Relaxed structures: Zn2STe

A uniaxial stress strained Zn2STe along [0001]. Positive strain is tensile. The atoms and the rest of the lattice relaxed, so that the only stress is the imposed one.

Zn2STe (P3m1), relaxed in N12 (VASP):
{"group": "P3m1", "cell": {"a": 4.044, "c": 6.655}, "sites": [["S", "1b", "1/3", "2/3", 0.3762], ["Te", "1c", "2/3", "1/3", 0.8702], ["Zn", "1b", "1/3", "2/3", 0.0284], ["Zn", "1c", "2/3", "1/3", 0.4751]]}

Zn2STe (P3m1), -1.5% uniaxial strain along [0001], relaxed in r2SCAN (VASP):
{"group": "P3m1", "cell": {"a": 4.082, "c": 6.586}, "sites": [["S", "1b", "1/3", "2/3", 0.3783], ["Te", "1c", "2/3", "1/3", 0.8718], ["Zn", "1b", "1/3", "2/3", 0.0268], ["Zn", "1c", "2/3", "1/3", 0.4731]]}

Zn2STe (P3m1), -1.5% uniaxial strain along [0001], relaxed in PBEsol (Quantum ESPRESSO):
{"group": "P3m1", "cell": {"a": 4.051, "c": 6.544}, "sites": [["S", "1b", "1/3", "2/3", 0.3793], ["Te", "1c", "2/3", "1/3", 0.8709], ["Zn", "1b", "1/3", "2/3", 0.0282], ["Zn", "1c", "2/3", "1/3", 0.4716]]}

Zn2STe (P3m1), -1.5% uniaxial strain along [0001], relaxed in N12 (VASP):
{"group": "P3m1", "cell": {"a": 4.059, "c": 6.554}, "sites": [["S", "1b", "1/3", "2/3", 0.3782], ["Te", "1c", "2/3", "1/3", 0.8715], ["Zn", "1b", "1/3", "2/3", 0.027], ["Zn", "1c", "2/3", "1/3", 0.4734]]}

Zn2STe (P3m1), -1.5% uniaxial strain along [0001], relaxed in LDA (SIESTA):
{"group": "P3m1", "cell": {"a": 4.038, "c": 6.535}, "sites": [["S", "1b", "1/3", "2/3", 0.3803], ["Te", "1c", "2/3", "1/3", 0.8702], ["Zn", "1b", "1/3", "2/3", 0.0299], ["Zn", "1c", "2/3", "1/3", 0.4695]]}

Zn2STe (P3m1), +1.5% uniaxial strain along [0001], relaxed in r2SCAN (VASP):
{"group": "P3m1", "cell": {"a": 4.051, "c": 6.787}, "sites": [["S", "1b", "1/3", "2/3", 0.3745], ["Te", "1c", "2/3", "1/3", 0.8694], ["Zn", "1b", "1/3", "2/3", 0.0295], ["Zn", "1c", "2/3", "1/3", 0.4767]]}

Zn2STe (P3m1), +1.5% uniaxial strain along [0001], relaxed in PBEsol (Quantum ESPRESSO):
{"group": "P3m1", "cell": {"a": 4.021, "c": 6.743}, "sites": [["S", "1b", "1/3", "2/3", 0.3752], ["Te", "1c", "2/3", "1/3", 0.8685], ["Zn", "1b", "1/3", "2/3", 0.0308], ["Zn", "1c", "2/3", "1/3", 0.4755]]}

Zn2STe (P3m1), +1.5% uniaxial strain along [0001], relaxed in N12 (VASP):
{"group": "P3m1", "cell": {"a": 4.029, "c": 6.754}, "sites": [["S", "1b", "1/3", "2/3", 0.3745], ["Te", "1c", "2/3", "1/3", 0.8692], ["Zn", "1b", "1/3", "2/3", 0.0297], ["Zn", "1c", "2/3", "1/3", 0.4766]]}

Zn2STe (P3m1), +1.5% uniaxial strain along [0001], relaxed in LDA (SIESTA):
{"group": "P3m1", "cell": {"a": 4.005, "c": 6.734}, "sites": [["S", "1b", "1/3", "2/3", 0.3759], ["Te", "1c", "2/3", "1/3", 0.8677], ["Zn", "1b", "1/3", "2/3", 0.0328], ["Zn", "1c", "2/3", "1/3", 0.4735]]}

Zn2STe (P3m1), +3% uniaxial strain along [0001], relaxed in r2SCAN (VASP):
{"group": "P3m1", "cell": {"a": 4.039, "c": 6.887}, "sites": [["S", "1b", "1/3", "2/3", 0.373], ["Te", "1c", "2/3", "1/3", 0.8686], ["Zn", "1b", "1/3", "2/3", 0.0305], ["Zn", "1c", "2/3", "1/3", 0.478]]}

Zn2STe (P3m1), +3% uniaxial strain along [0001], relaxed in PBEsol (Quantum ESPRESSO):
{"group": "P3m1", "cell": {"a": 4.007, "c": 6.843}, "sites": [["S", "1b", "1/3", "2/3", 0.3735], ["Te", "1c", "2/3", "1/3", 0.8676], ["Zn", "1b", "1/3", "2/3", 0.0319], ["Zn", "1c", "2/3", "1/3", 0.477]]}

Zn2STe (P3m1), +3% uniaxial strain along [0001], relaxed in N12 (VASP):
{"group": "P3m1", "cell": {"a": 4.016, "c": 6.854}, "sites": [["S", "1b", "1/3", "2/3", 0.373], ["Te", "1c", "2/3", "1/3", 0.8683], ["Zn", "1b", "1/3", "2/3", 0.0309], ["Zn", "1c", "2/3", "1/3", 0.4778]]}

Zn2STe (P3m1), +3% uniaxial strain along [0001], relaxed in LDA (SIESTA):
{"group": "P3m1", "cell": {"a": 3.99, "c": 6.834}, "sites": [["S", "1b", "1/3", "2/3", 0.3741], ["Te", "1c", "2/3", "1/3", 0.8667], ["Zn", "1b", "1/3", "2/3", 0.034], ["Zn", "1c", "2/3", "1/3", 0.4752]]}

Zn2STe (P3m1), +3% uniaxial strain along [0001], other dimensions held, relaxed in r2SCAN (VASP):
{"group": "P3m1", "cell": {"a": 4.066, "c": 6.887}, "sites": [["S", "1b", "1/3", "2/3", 0.3732], ["Te", "1c", "2/3", "1/3", 0.8694], ["Zn", "1b", "1/3", "2/3", 0.0299], ["Zn", "1c", "2/3", "1/3", 0.4774]]}

Zn2STe (P3m1), +3% uniaxial strain along [0001], other dimensions held, relaxed in PBEsol (Quantum ESPRESSO):
{"group": "P3m1", "cell": {"a": 4.035, "c": 6.843}, "sites": [["S", "1b", "1/3", "2/3", 0.3737], ["Te", "1c", "2/3", "1/3", 0.8685], ["Zn", "1b", "1/3", "2/3", 0.031], ["Zn", "1c", "2/3", "1/3", 0.4768]]}

Zn2STe (P3m1), +3% uniaxial strain along [0001], other dimensions held, relaxed in N12 (VASP):
{"group": "P3m1", "cell": {"a": 4.044, "c": 6.854}, "sites": [["S", "1b", "1/3", "2/3", 0.3732], ["Te", "1c", "2/3", "1/3", 0.8692], ["Zn", "1b", "1/3", "2/3", 0.0302], ["Zn", "1c", "2/3", "1/3", 0.4775]]}

Zn2STe (P3m1), +3% uniaxial strain along [0001], other dimensions held, relaxed in LDA (SIESTA):
{"group": "P3m1", "cell": {"a": 4.021, "c": 6.834}, "sites": [["S", "1b", "1/3", "2/3", 0.3744], ["Te", "1c", "2/3", "1/3", 0.8677], ["Zn", "1b", "1/3", "2/3", 0.0331], ["Zn", "1c", "2/3", "1/3", 0.4747]]}
